Computed properties of InGaPBi (P3m1)

InGaPBi was derived from InGaPSb (Cm; itself made from InSb by substitution) by replacing Sb by Bi.

PBE: plane-wave DFT (Quantum ESPRESSO), gave the structure
MACE-MPA-0: machine-learned potential, relaxed for itself
r2SCAN+D3(BJ): meta-GGA DFT (VASP), at the PBE geometry
RPBE: plane-wave DFT (VASP), relaxed for itself

Computing times, on virtual CPUs of a shared server
Method | k-points | One run
PBE (Quantum ESPRESSO) | 10×10×5 | 2.5 min on 4 CPUs
RPBE (VASP) | 10×10×5 | not given
r2SCAN+D3(BJ) (VASP) | 10×10×5 | not given
HSE06 (VASP) | 6×6×3 | not given
MACE-MPA-0 | n/a | under 1 s on 1 CPU
One run is the wall time to compute the 4-atom cell from scratch, at fixed geometry with those k-points, plus any analysis of its bands, orbitals and charges, which differs between methods.

The density of states is a broadened average over interpolated bands, and can be 20% or more from the value at the Fermi level itself. The formation energy's elemental references include orthorhombic P. The Fermi velocity is from interpolated bands, which at times puts it 10 to 20% too low.

The crystal is trigonal (P3m1). Its primitive cell in POSCAR format:
InGaPBi
1.0
3.7249 2.1506 0
-3.7249 2.1506 0
0 0 7.3891
P Ga In Bi
1 1 1 1
Direct
0.3333 0.6667 0.6224
0.6667 0.3333 0.5445
0.3333 0.6667 0.971
0.6667 0.3333 0.162

Property | PBE | MACE-MPA-0 | r2SCAN+D3(BJ) | RPBE
Formation energy (eV/atom) | 0.030 | −0.012 | n/a | 0.023
Volume per atom (Å³) | 29.60 | 30.13 | n/a | 30.79
Bulk modulus (GPa) | n/a | 41 | n/a | n/a
Density of states at E_F (states/eV per atom) | 0.28 | n/a | 0.22 | 0.28
Mean Fermi velocity (10⁵ m/s) | 3.7 | n/a | 3.6 | 3.3

It has no band gap in PBE. With 13×13×7 k-points in place of 10×10×5, PBE gives a density of states at E_F of 0.35 states/eV per atom.

At 0 K, MACE-MPA-0 finds no imaginary vibration in a supercell of 16 atoms. In PBE it is unstable against its elements.